Relaxed structures: AgCl

In AgCl, a fraction x of the Cl atoms was replaced by Br. Every composition used one cell of 8 atoms with 4 of these sites, and the atoms and the lattice relaxed.

AgCl (Fm-3m), relaxed in optB88-vdW (SIESTA):
{"group": "Fm-3m", "cell": {"a": 5.602}, "sites": [["Ag", "4a", 0, 0, 0], ["Cl", "4b", 0, 0, 0.5]]}

Ag4BrCl3 (Pm-3m), relaxed in PBEsol (VASP):
{"group": "Pm-3m", "cell": {"a": 5.507}, "sites": [["Ag", "1a", 0, 0, 0], ["Ag", "3c", 0, 0.5, 0.5], ["Br", "1b", 0.5, 0.5, 0.5], ["Cl", "3d", 0, 0, 0.5]]}

Ag4BrCl3 (Pm-3m), relaxed in optB88-vdW (SIESTA):
{"group": "Pm-3m", "cell": {"a": 5.669}, "sites": [["Ag", "1a", 0, 0, 0], ["Ag", "3c", 0, 0.5, 0.5], ["Br", "1b", 0.5, 0.5, 0.5], ["Cl", "3d", 0, 0, 0.5]]}

Ag2BrCl (P4/mmm), relaxed in PBEsol (VASP):
{"group": "P4/mmm", "cell": {"a": 3.944, "c": 5.544}, "sites": [["Ag", "1a", 0, 0, 0], ["Ag", "1d", 0.5, 0.5, 0.5], ["Br", "1b", 0, 0, 0.5], ["Cl", "1c", 0.5, 0.5, 0]]}

Ag2BrCl (P4/mmm), relaxed in optB88-vdW (SIESTA):
{"group": "P4/mmm", "cell": {"a": 4.057, "c": 5.717}, "sites": [["Ag", "1a", 0, 0, 0], ["Ag", "1d", 0.5, 0.5, 0.5], ["Br", "1b", 0, 0, 0.5], ["Cl", "1c", 0.5, 0.5, 0]]}

Ag4Br3Cl (Pm-3m), relaxed in PBEsol (VASP):
{"group": "Pm-3m", "cell": {"a": 5.621}, "sites": [["Ag", "1b", 0.5, 0.5, 0.5], ["Ag", "3d", 0, 0, 0.5], ["Br", "3c", 0, 0.5, 0.5], ["Cl", "1a", 0, 0, 0]]}

Ag4Br3Cl (Pm-3m), relaxed in optB88-vdW (SIESTA):
{"group": "Pm-3m", "cell": {"a": 5.79}, "sites": [["Ag", "1b", 0.5, 0.5, 0.5], ["Ag", "3d", 0, 0, 0.5], ["Br", "3c", 0, 0.5, 0.5], ["Cl", "1a", 0, 0, 0]]}

AgBr (Fm-3m), relaxed in optB88-vdW (SIESTA):
{"group": "Fm-3m", "cell": {"a": 5.845}, "sites": [["Ag", "4a", 0, 0, 0], ["Br", "4b", 0, 0, 0.5]]}
